Relaxed structures: CaZrO3

Films of CaZrO3 with (11-20) faces were cut to different thicknesses. Each has the bulk's composition, and bare surfaces. Indices refer to the conventional cell of the ordered crystal (P3m1). The in-plane lattice was held at the bulk's, and all atoms relaxed.

The (11-20) surface of CaZrO3 (P3m1), 3.5 Å film, relaxed in LDA (VASP):
10
Lattice="5.5989 0 0 0 6.1063 0 0 0 14.7628" pbc="T T F"
O 1.866 4.985 6.088
Ca 4.128 4.931 6.375
O 0.346 1.399 6.665
O 3.397 2.926 6.7
Zr 1.462 3.06 7.079
Zr 1.462 0.007 7.684
O 0.346 4.452 8.097
O 3.397 5.979 8.062
Ca 4.128 1.878 8.387
O 1.866 1.932 8.675

The (11-20) surface of CaZrO3 (P3m1), 5.3 Å film, relaxed in LDA (VASP):
15
Lattice="5.5989 0 0 0 6.1063 0 0 0 16.5255" pbc="T T F"
O 3.539 2.777 5.979
O 1.57 4.836 6.314
Zr 1.693 2.867 6.465
Ca 3.982 4.986 6.546
O 0.554 1.227 6.96
O 3.19 0.09 8.263
Ca 4.419 2.09 8.263
O 2.393 3.195 8.263
O 5.295 4.297 8.263
Zr 1.22 5.792 8.263
O 0.554 1.227 9.566
Ca 3.982 4.986 9.98
Zr 1.693 2.867 10.061
O 1.57 4.836 10.211
O 3.539 2.777 10.546

The (11-20) surface of CaZrO3 (P3m1), 7.1 Å film, relaxed in LDA (VASP):
20
Lattice="5.5989 0 0 0 6.1063 0 0 0 18.2883" pbc="T T F"
Ca 4.384 5.082 6.13
O 0.979 4.926 6.411
O 3.393 3.188 6.476
O 0.462 1.419 6.698
Zr 1.503 3.067 7.005
O 3.459 6.069 7.715
Zr 1.486 0.076 8.01
Ca 4.333 1.987 8.29
O 2.162 2.012 8.612
O 0.236 3.723 8.655
O 0.236 0.67 9.633
O 2.162 5.065 9.676
Ca 4.333 5.04 9.998
Zr 1.486 3.129 10.278
O 3.459 3.016 10.573
Zr 1.503 0.014 11.283
O 0.462 4.473 11.59
O 3.393 0.135 11.812
O 0.979 1.873 11.877
Ca 4.384 2.029 12.158
